Relaxed structures: SiCO4

Hydrostatic pressure was applied to SiCO4. The atoms and the lattice relaxed at each pressure.

SiCO4 (C2), unstable to distortion according to a learned potential, relaxed in PBEsol (VASP):
{"group": "C2", "cell": {"a": 8.915, "b": 5.211, "c": 6.972, "beta": 93.11}, "sites": [["C", "4c", 0.1311, 0.5204, 0.0212], ["O", "2a", 0, 0.3759, 0], ["O", "2b", 0, 0.4771, 0.5], ["O", "4c", 0.1651, 0.5936, 0.1982], ["O", "4c", 0.2026, 0.5784, 0.8855], ["O", "4c", 0.2159, 0.8292, 0.514], ["Si", "4c", 0.1644, 0.552, 0.4321]]}

SiCO4 (C2), unstable to distortion according to a learned potential, relaxed in PBE (SIESTA):
{"group": "C2", "cell": {"a": 8.848, "b": 5.167, "c": 6.939, "beta": 93.31}, "sites": [["C", "4c", 0.1309, 0.5183, 0.0179], ["O", "2a", 0, 0.3636, 0], ["O", "2b", 0, 0.4537, 0.5], ["O", "4c", 0.165, 0.6036, 0.1953], ["O", "4c", 0.201, 0.5783, 0.8793], ["O", "4c", 0.2047, 0.8391, 0.517], ["Si", "4c", 0.1638, 0.552, 0.4315]]}

SiCO4 (C2), at 2.5 GPa, relaxed in PBEsol (VASP):
{"group": "C2", "cell": {"a": 8.58, "b": 5.029, "c": 6.839, "beta": 92.06}, "sites": [["C", "4c", 0.1337, 0.5158, 0.0159], ["O", "2a", 0, 0.3603, 0], ["O", "2b", 0, 0.4416, 0.5], ["O", "4c", 0.1681, 0.5978, 0.1934], ["O", "4c", 0.1959, 0.8507, 0.5128], ["O", "4c", 0.2051, 0.5806, 0.8744], ["Si", "4c", 0.1653, 0.5542, 0.4309]]}

SiCO4 (C2), at 2.5 GPa, relaxed in PBE (SIESTA):
{"group": "C2", "cell": {"a": 8.562, "b": 5.022, "c": 6.824, "beta": 92.34}, "sites": [["C", "4c", 0.1331, 0.515, 0.0136], ["O", "2a", 0, 0.3517, 0], ["O", "2b", 0, 0.4284, 0.5], ["O", "4c", 0.1681, 0.6054, 0.1916], ["O", "4c", 0.1903, 0.8543, 0.515], ["O", "4c", 0.2026, 0.582, 0.8699], ["Si", "4c", 0.1647, 0.5532, 0.431]]}

SiCO4 (C2), at 5 GPa, relaxed in PBEsol (VASP):
{"group": "C2", "cell": {"a": 8.366, "b": 4.908, "c": 6.753, "beta": 91.55}, "sites": [["C", "4c", 0.135, 0.5128, 0.0129], ["O", "2a", 0, 0.3485, 0], ["O", "2b", 0, 0.4224, 0.5], ["O", "4c", 0.1685, 0.6023, 0.1906], ["O", "4c", 0.1855, 0.8612, 0.5133], ["O", "4c", 0.206, 0.583, 0.8681], ["Si", "4c", 0.1656, 0.5552, 0.4303]]}

SiCO4 (C2), at 5 GPa, relaxed in PBE (SIESTA):
{"group": "C2", "cell": {"a": 8.383, "b": 4.926, "c": 6.733, "beta": 91.79}, "sites": [["C", "4c", 0.1342, 0.5126, 0.0106], ["O", "2a", 0, 0.3425, 0], ["O", "2b", 0, 0.4143, 0.5], ["O", "4c", 0.1692, 0.6081, 0.1889], ["O", "4c", 0.1824, 0.8627, 0.5146], ["O", "4c", 0.2031, 0.5841, 0.8633], ["Si", "4c", 0.1652, 0.554, 0.4307]]}

SiCO4 (C2), at 7.5 GPa, relaxed in PBEsol (VASP):
{"group": "C2", "cell": {"a": 8.22, "b": 4.822, "c": 6.678, "beta": 91.22}, "sites": [["C", "4c", 0.1355, 0.5104, 0.0104], ["O", "2a", 0, 0.3389, 0], ["O", "2b", 0, 0.4105, 0.5], ["O", "4c", 0.1684, 0.6059, 0.1884], ["O", "4c", 0.179, 0.8681, 0.5139], ["O", "4c", 0.2057, 0.5848, 0.8626], ["Si", "4c", 0.1658, 0.5561, 0.4299]]}

SiCO4 (C2), at 7.5 GPa, relaxed in PBE (SIESTA):
{"group": "C2", "cell": {"a": 8.257, "b": 4.851, "c": 6.658, "beta": 91.41}, "sites": [["C", "4c", 0.1347, 0.5105, 0.0081], ["O", "2a", 0, 0.3345, 0], ["O", "2b", 0, 0.405, 0.5], ["O", "4c", 0.1694, 0.6105, 0.1867], ["O", "4c", 0.1771, 0.8688, 0.5146], ["O", "4c", 0.2028, 0.5855, 0.858], ["Si", "4c", 0.1654, 0.5549, 0.4307]]}
